Relaxed structures: MgPb2SnTe4

In MgPb2SnTe4, every Mg atom was replaced by Be, Zn or Hg. Each began in the structure of MgPb2SnTe4, and the atoms and the lattice relaxed within its symmetry.

MgPb2SnTe4 (P2/m), relaxed in PBEsol:
{"group": "P2/m", "cell": {"a": 7.659, "b": 4.439, "c": 7.721, "beta": 109.36}, "sites": [["Mg", "1f", 0, 0.5, 0.5], ["Pb", "1a", 0, 0, 0], ["Pb", "1e", 0.5, 0.5, 0], ["Sn", "1g", 0.5, 0, 0.5], ["Te", "2m", 0.2346, 0, 0.7291], ["Te", "2n", 0.2457, 0.5, 0.2653]]}

BePb2SnTe4 (P2/m), unstable to distortion according to a learned potential, relaxed in PBEsol:
{"group": "P2/m", "cell": {"a": 7.448, "b": 4.305, "c": 7.624, "beta": 108.67}, "sites": [["Be", "1f", 0, 0.5, 0.5], ["Pb", "1a", 0, 0, 0], ["Pb", "1e", 0.5, 0.5, 0], ["Sn", "1g", 0.5, 0, 0.5], ["Te", "2m", 0.2166, 0, 0.7109], ["Te", "2n", 0.2303, 0.5, 0.2803]]}

ZnPb2SnTe4 (P2/m), unstable to distortion according to a learned potential, relaxed in PBEsol:
{"group": "P2/m", "cell": {"a": 7.555, "b": 4.38, "c": 7.673, "beta": 109.26}, "sites": [["Pb", "1a", 0, 0, 0], ["Pb", "1e", 0.5, 0.5, 0], ["Sn", "1g", 0.5, 0, 0.5], ["Te", "2m", 0.227, 0, 0.7214], ["Te", "2n", 0.2418, 0.5, 0.2694], ["Zn", "1f", 0, 0.5, 0.5]]}

HgPb2SnTe4 (P2/m), unstable to distortion according to a learned potential, relaxed in PBEsol:
{"group": "P2/m", "cell": {"a": 7.69, "b": 4.448, "c": 7.74, "beta": 109.86}, "sites": [["Hg", "1f", 0, 0.5, 0.5], ["Pb", "1a", 0, 0, 0], ["Pb", "1e", 0.5, 0.5, 0], ["Sn", "1g", 0.5, 0, 0.5], ["Te", "2m", 0.2403, 0, 0.7346], ["Te", "2n", 0.2517, 0.5, 0.2603]]}
